Relaxed structures: HfNiBi

Biaxial strain was applied to HfNiBi in the (110) plane. Positive strain is tensile. The atoms and the rest of the lattice relaxed, so that the only stress is the imposed one.

HfNiBi (F-43m), relaxed in r2SCAN (our DFT code):
{"group": "F-43m", "cell": {"a": 6.214}, "sites": [["Bi", "4b", 0, 0, 0.5], ["Hf", "4a", 0, 0, 0], ["Ni", "4d", 0.25, 0.25, 0.75]]}

HfNiBi (F-43m), relaxed in PBEsol (our DFT code):
{"group": "F-43m", "cell": {"a": 6.179}, "sites": [["Bi", "4b", 0, 0, 0.5], ["Hf", "4a", 0, 0, 0], ["Ni", "4c", 0.25, 0.25, 0.25]]}

HfNiBi (F-43m), relaxed in mBEEF (VASP):
{"group": "F-43m", "cell": {"a": 6.157}, "sites": [["Bi", "4b", 0, 0, 0.5], ["Hf", "4a", 0, 0, 0], ["Ni", "4c", 0.25, 0.25, 0.25]]}

HfNiBi (F-43m), relaxed in HSE06 (our DFT code):
{"group": "F-43m", "cell": {"a": 6.199}, "sites": [["Bi", "4b", 0, 0, 0.5], ["Hf", "4a", 0, 0, 0], ["Ni", "4c", 0.25, 0.25, 0.25]]}

HfNiBi (F-43m), -3% biaxial strain in the (110) plane, relaxed in r2SCAN (our DFT code):
{"group": "Imm2", "cell": {"a": 4.262, "b": 4.551, "c": 6.028}, "sites": [["Bi", "2a", 0, 0, 0.4968], ["Hf", "2a", 0, 0, 0.003], ["Ni", "2b", 0, 0.5, 0.2502]]}

HfNiBi (F-43m), -3% biaxial strain in the (110) plane, relaxed in PBEsol (our DFT code):
{"group": "Imm2", "cell": {"a": 4.238, "b": 4.521, "c": 5.994}, "sites": [["Bi", "2a", 0, 0, 0.4965], ["Hf", "2a", 0, 0, 0.0032], ["Ni", "2b", 0, 0.5, 0.2503]]}

HfNiBi (F-43m), -3% biaxial strain in the (110) plane, relaxed in mBEEF (VASP):
{"group": "Imm2", "cell": {"a": 4.222, "b": 4.502, "c": 5.971}, "sites": [["Bi", "2a", 0, 0, 0.4969], ["Hf", "2a", 0, 0, 0.0033], ["Ni", "2b", 0, 0.5, 0.2498]]}

HfNiBi (F-43m), -3% biaxial strain in the (110) plane, relaxed in HSE06 (our DFT code):
{"group": "Imm2", "cell": {"a": 4.252, "b": 4.524, "c": 6.013}, "sites": [["Bi", "2a", 0, 0, 0.5028], ["Hf", "2a", 0, 0, 0.9969], ["Ni", "2b", 0, 0.5, 0.7502]]}

HfNiBi (F-43m), -1.5% biaxial strain in the (110) plane, relaxed in r2SCAN (our DFT code):
{"group": "Imm2", "cell": {"a": 4.328, "b": 4.471, "c": 6.121}, "sites": [["Bi", "2a", 0, 0, 0.5015], ["Hf", "2a", 0, 0, 0.9984], ["Ni", "2b", 0, 0.5, 0.75]]}

HfNiBi (F-43m), -1.5% biaxial strain in the (110) plane, relaxed in PBEsol (our DFT code):
{"group": "Imm2", "cell": {"a": 4.304, "b": 4.444, "c": 6.086}, "sites": [["Bi", "2a", 0, 0, 0.5018], ["Hf", "2a", 0, 0, 0.9983], ["Ni", "2b", 0, 0.5, 0.7499]]}

HfNiBi (F-43m), -1.5% biaxial strain in the (110) plane, relaxed in mBEEF (VASP):
{"group": "Imm2", "cell": {"a": 4.288, "b": 4.426, "c": 6.064}, "sites": [["Bi", "2a", 0, 0, 0.5014], ["Hf", "2a", 0, 0, 0.9983], ["Ni", "2b", 0, 0.5, 0.7503]]}

HfNiBi (F-43m), -1.5% biaxial strain in the (110) plane, relaxed in HSE06 (our DFT code):
{"group": "Imm2", "cell": {"a": 4.317, "b": 4.455, "c": 6.106}, "sites": [["Bi", "2a", 0, 0, 0.5013], ["Hf", "2a", 0, 0, 0.9983], ["Ni", "2b", 0, 0.5, 0.7504]]}

HfNiBi (F-43m), +1.5% biaxial strain in the (110) plane, relaxed in r2SCAN (our DFT code):
{"group": "Imm2", "cell": {"a": 4.325, "b": 4.46, "c": 6.307}, "sites": [["Bi", "2a", 0, 0, 0.5015], ["Hf", "2a", 0, 0, 0.9986], ["Ni", "2b", 0, 0.5, 0.7499]]}

HfNiBi (F-43m), +1.5% biaxial strain in the (110) plane, relaxed in PBEsol (our DFT code):
{"group": "Imm2", "cell": {"a": 4.302, "b": 4.435, "c": 6.272}, "sites": [["Bi", "2a", 0, 0, 0.4982], ["Hf", "2a", 0, 0, 0.0016], ["Ni", "2b", 0, 0.5, 0.2502]]}

HfNiBi (F-43m), +1.5% biaxial strain in the (110) plane, relaxed in mBEEF (VASP):
{"group": "Imm2", "cell": {"a": 4.286, "b": 4.418, "c": 6.248}, "sites": [["Bi", "2a", 0, 0, 0.5016], ["Hf", "2a", 0, 0, 0.9988], ["Ni", "2b", 0, 0.5, 0.7496]]}

HfNiBi (F-43m), +1.5% biaxial strain in the (110) plane, relaxed in HSE06 (our DFT code):
{"group": "Imm2", "cell": {"a": 4.318, "b": 4.449, "c": 6.292}, "sites": [["Bi", "2a", 0, 0, 0.4987], ["Hf", "2a", 0, 0, 0.0016], ["Ni", "2b", 0, 0.5, 0.2497]]}

HfNiBi (F-43m), +3% biaxial strain in the (110) plane, relaxed in r2SCAN (our DFT code):
{"group": "Imm2", "cell": {"a": 4.263, "b": 4.526, "c": 6.401}, "sites": [["Bi", "2a", 0, 0, 0.503], ["Hf", "2a", 0, 0, 0.9974], ["Ni", "2b", 0, 0.5, 0.7496]]}

HfNiBi (F-43m), +3% biaxial strain in the (110) plane, relaxed in PBEsol (our DFT code):
{"group": "Imm2", "cell": {"a": 4.239, "b": 4.5, "c": 6.364}, "sites": [["Bi", "2a", 0, 0, 0.5036], ["Hf", "2a", 0, 0, 0.997], ["Ni", "2b", 0, 0.5, 0.7494]]}

HfNiBi (F-43m), +3% biaxial strain in the (110) plane, relaxed in mBEEF (VASP):
{"group": "Imm2", "cell": {"a": 4.227, "b": 4.483, "c": 6.341}, "sites": [["Bi", "2a", 0, 0, 0.5033], ["Hf", "2a", 0, 0, 0.9978], ["Ni", "2b", 0, 0.5, 0.7489]]}

HfNiBi (F-43m), +3% biaxial strain in the (110) plane, relaxed in HSE06 (our DFT code):
{"group": "Imm2", "cell": {"a": 4.26, "b": 4.515, "c": 6.385}, "sites": [["Bi", "2a", 0, 0, 0.5029], ["Hf", "2a", 0, 0, 0.997], ["Ni", "2b", 0, 0.5, 0.7501]]}

HfNiBi (F-43m), +3% biaxial strain in the (110) plane, other dimensions held, relaxed in r2SCAN (our DFT code):
{"group": "Imm2", "cell": {"a": 4.394, "b": 4.526, "c": 6.401}, "sites": [["Bi", "2a", 0, 0, 0.5013], ["Hf", "2a", 0, 0, 0.9989], ["Ni", "2b", 0, 0.5, 0.7499]]}

HfNiBi (F-43m), +3% biaxial strain in the (110) plane, other dimensions held, relaxed in PBEsol (our DFT code):
{"group": "Imm2", "cell": {"a": 4.369, "b": 4.5, "c": 6.364}, "sites": [["Bi", "2a", 0, 0, 0.5016], ["Hf", "2a", 0, 0, 0.9987], ["Ni", "2b", 0, 0.5, 0.7497]]}

HfNiBi (F-43m), +3% biaxial strain in the (110) plane, other dimensions held, relaxed in mBEEF (VASP):
{"group": "Imm2", "cell": {"a": 4.353, "b": 4.483, "c": 6.341}, "sites": [["Bi", "2a", 0, 0, 0.5016], ["Hf", "2a", 0, 0, 0.9992], ["Ni", "2b", 0, 0.5, 0.7492]]}

HfNiBi (F-43m), +3% biaxial strain in the (110) plane, other dimensions held, relaxed in HSE06 (our DFT code):
{"group": "Imm2", "cell": {"a": 4.383, "b": 4.515, "c": 6.385}, "sites": [["Bi", "2a", 0, 0, 0.5011], ["Hf", "2a", 0, 0, 0.9986], ["Ni", "2b", 0, 0.5, 0.7503]]}
